Relaxed structures: YHfGe

One point defect at a time was put into YHfGe: Y vacancy; Hf vacancy; Y-on-Hf antisite. The perfect cell has 24 atoms. Its lattice was held, and the atoms relaxed.

A neutral Y vacancy in YHfGe (P4/nmm), 24-atom cell, relaxed in r2SCAN:
{"group": "I4mm", "cell": {"a": 8.351, "c": 15.705}, "sites": [["Ge", "2a", 0, 0, 0.3826], ["Ge", "2a", 0, 0, 0.8712], ["Ge", "4b", 0, 0.5, 0.3686], ["Ge", "8c", 0.2444, 0.2444, 0.6268], ["Hf", "8d", 0, 0.2453, 0.0048], ["Hf", "8d", 0, 0.2573, 0.4979], ["Y", "2a", 0, 0, 0.6752], ["Y", "4b", 0, 0.5, 0.1716], ["Y", "8c", 0.2493, 0.2493, 0.3248]]}

A neutral Y vacancy in YHfGe (P4/nmm), 24-atom cell, relaxed in PBEsol:
{"group": "I4mm", "cell": {"a": 8.256, "c": 15.569}, "sites": [["Ge", "2a", 0, 0, 0.3794], ["Ge", "2a", 0, 0, 0.871], ["Ge", "4b", 0, 0.5, 0.3685], ["Ge", "8c", 0.246, 0.246, 0.628], ["Hf", "8d", 0, 0.2468, 0.0039], ["Hf", "8d", 0, 0.2553, 0.4984], ["Y", "2a", 0, 0, 0.6755], ["Y", "4b", 0, 0.5, 0.1725], ["Y", "8c", 0.2485, 0.2485, 0.3243]]}

A neutral Hf vacancy in YHfGe (P4/nmm), 24-atom cell, relaxed in r2SCAN:
{"group": "I-4m2", "cell": {"a": 8.351, "c": 15.705}, "sites": [["Ge", "8i", 0, 0.2522, 0.6244], ["Ge", "8i", 0, 0.253, 0.1344], ["Hf", "2b", 0, 0, 0.5], ["Hf", "4f", 0, 0.5, 0.0016], ["Hf", "8g", 0.2288, 0.2288, 0], ["Y", "8i", 0, 0.2457, 0.8258], ["Y", "8i", 0, 0.2477, 0.3287]]}

A neutral Hf vacancy in YHfGe (P4/nmm), 24-atom cell, relaxed in PBEsol:
{"group": "I-4m2", "cell": {"a": 8.256, "c": 15.569}, "sites": [["Ge", "8i", 0, 0.2534, 0.6226], ["Ge", "8i", 0, 0.254, 0.1362], ["Hf", "2b", 0, 0, 0.5], ["Hf", "4f", 0, 0.5, 0.0038], ["Hf", "8g", 0.225, 0.225, 0], ["Y", "8i", 0, 0.2459, 0.3282], ["Y", "8i", 0, 0.2465, 0.8247]]}

A neutral Y-on-Hf antisite in YHfGe (P4/nmm), 24-atom cell, relaxed in r2SCAN:
{"group": "I-4m2", "cell": {"a": 8.351, "c": 15.705}, "sites": [["Ge", "8i", 0, 0.2508, 0.1307], ["Ge", "8i", 0, 0.2553, 0.632], ["Hf", "2a", 0, 0, 0], ["Hf", "4f", 0, 0.5, 0.5002], ["Hf", "8g", 0.2454, 0.2454, 0], ["Y", "2b", 0, 0, 0.5], ["Y", "8i", 0, 0.2498, 0.8268], ["Y", "8i", 0, 0.2515, 0.3261]]}

A neutral Y-on-Hf antisite in YHfGe (P4/nmm), 24-atom cell, relaxed in PBEsol:
{"group": "I-4m2", "cell": {"a": 8.256, "c": 15.569}, "sites": [["Ge", "8i", 0, 0.2513, 0.6309], ["Ge", "8i", 0, 0.256, 0.1321], ["Hf", "2b", 0, 0, 0.5], ["Hf", "4f", 0, 0.5, 0], ["Hf", "8g", 0.2459, 0.2459, 0.5], ["Y", "2a", 0, 0, 0], ["Y", "8i", 0, 0.2492, 0.3259], ["Y", "8i", 0, 0.2508, 0.8256]]}
